Orthorhombic Mo12NiAl3 from first principles

The starting structure is Materials Project mp-1229051.

Method
VASP relaxed the atoms and the lattice in PBE, with PBE PAW potentials (Al, Ni_pv, Mo_pv), a 520 eV cutoff, Gaussian smearing of 0.1 eV and 5×6×3 k-points along the computed cell's own vectors. The spins are collinear and spin–orbit coupling is left out, so no moment has an orbital part. An atom's moment is the part within a sphere round it, so the atoms' moments needn't add up to the cell's.

Computing times, on virtual CPUs of a shared Intel Xeon server
Method | k-points | Work | Runs | Total CPU time
PBE (VASP) | 5×6×3 | 1 cell of 16 atoms, relaxed | 3 | 53 min
A total includes any relaxation, mostly from another method's geometry, and further runs for band edges, spin states, other properties or references, whose cells and meshes can differ.

The PBE formation energy is against the pure elements, each relaxed by the same method, and has no fitted corrections. In a test on known compounds, such values lay typically 0.05 eV per atom from measured enthalpies, and over 0.18 in one case of ten. It doesn't show whether the crystal is stable against other compounds.

Structure
The crystal is orthorhombic, Pmmm (No. 47), with a = 4.938 Å, b = 4.946 Å, c = 9.912 Å. These and the sites are of the conventional cell, and the computed one has 16 atoms.

Element | Site | Position | Spin moment in PBE (μB)
Al | 2t | 1/2, 1/2, 0.2505 | 0.00
Al | 1a | 0, 0, 0 | 0.00
Ni | 1c | 0, 0, 1/2 | 0.00
Mo | 2s | 1/2, 0, 0.3758 | 0.00
Mo | 2s | 1/2, 0, 0.1251 | 0.00
Mo | 2k | 0.2487, 1/2, 0 | 0.00
Mo | 2l | 0.2520, 1/2, 1/2 | 0.00
Mo | 4u | 0, 0.2507, 0.2531 | 0.00

Results
Property | Method and value
Net spin moment of the 16-atom cell | PBE gives 0.00 μB
Formation energy | PBE gives −0.159 eV/atom
Volume | PBE gives 15.13 Å³ per atom

In PBE the state given has no atom with a moment of 0.1 μB or more, and no gap or one of under 0.1 eV. Its spins started with sizes of 1.5 μB on Ni. The crystal was relaxed from a start with parallel spins. No antiparallel start was tried, and one might keep its moments. The relaxation kept the symmetry of the atoms and their starting spins. Any distortions of under 0.02 Å were then averaged out.